Relaxed structures: ScNi2Ga

In ScNi2Ga, every Ga atom was replaced by Al, In or Sn. Each began in the structure of ScNi2Ga, and the atoms and the lattice relaxed within its symmetry.

ScNi2Ga (Fm-3m), relaxed in PBEsol (VASP):
{"group": "Fm-3m", "cell": {"a": 5.961}, "sites": [["Ga", "4a", 0, 0, 0], ["Ni", "8c", 0.25, 0.25, 0.25], ["Sc", "4b", 0, 0, 0.5]]}

ScNi2Ga (Fm-3m), relaxed in LDA (GPAW):
{"group": "Fm-3m", "cell": {"a": 5.893}, "sites": [["Ga", "4a", 0, 0, 0], ["Ni", "8c", 0.25, 0.25, 0.25], ["Sc", "4b", 0, 0, 0.5]]}

ScNi2Al (Fm-3m), relaxed in PBEsol (VASP):
{"group": "Fm-3m", "cell": {"a": 5.985}, "sites": [["Al", "4a", 0, 0, 0], ["Ni", "8c", 0.25, 0.25, 0.25], ["Sc", "4b", 0, 0, 0.5]]}

ScNi2Al (Fm-3m), relaxed in LDA (GPAW):
{"group": "Fm-3m", "cell": {"a": 5.915}, "sites": [["Al", "4a", 0, 0, 0], ["Ni", "8c", 0.25, 0.25, 0.25], ["Sc", "4b", 0, 0, 0.5]]}

ScNi2In (Fm-3m), relaxed in PBEsol (VASP):
{"group": "Fm-3m", "cell": {"a": 6.187}, "sites": [["In", "4a", 0, 0, 0], ["Ni", "8c", 0.25, 0.25, 0.25], ["Sc", "4b", 0, 0, 0.5]]}

ScNi2Sn (Fm-3m), held on the lattice of ScNi2Ga, spin-polarized, relaxed in PBEsol (VASP):
{"group": "Fm-3m", "cell": {"a": 5.961}, "sites": [["Ni", "8c", 0.25, 0.25, 0.25], ["Sc", "4b", 0, 0, 0.5], ["Sn", "4a", 0, 0, 0]]}

ScNi2Sn (Fm-3m), held on the lattice of ScNi2Ga, spin-polarized, relaxed in LDA (GPAW):
{"group": "Fm-3m", "cell": {"a": 5.893}, "sites": [["Ni", "8c", 0.25, 0.25, 0.25], ["Sc", "4b", 0, 0, 0.5], ["Sn", "4a", 0, 0, 0]]}
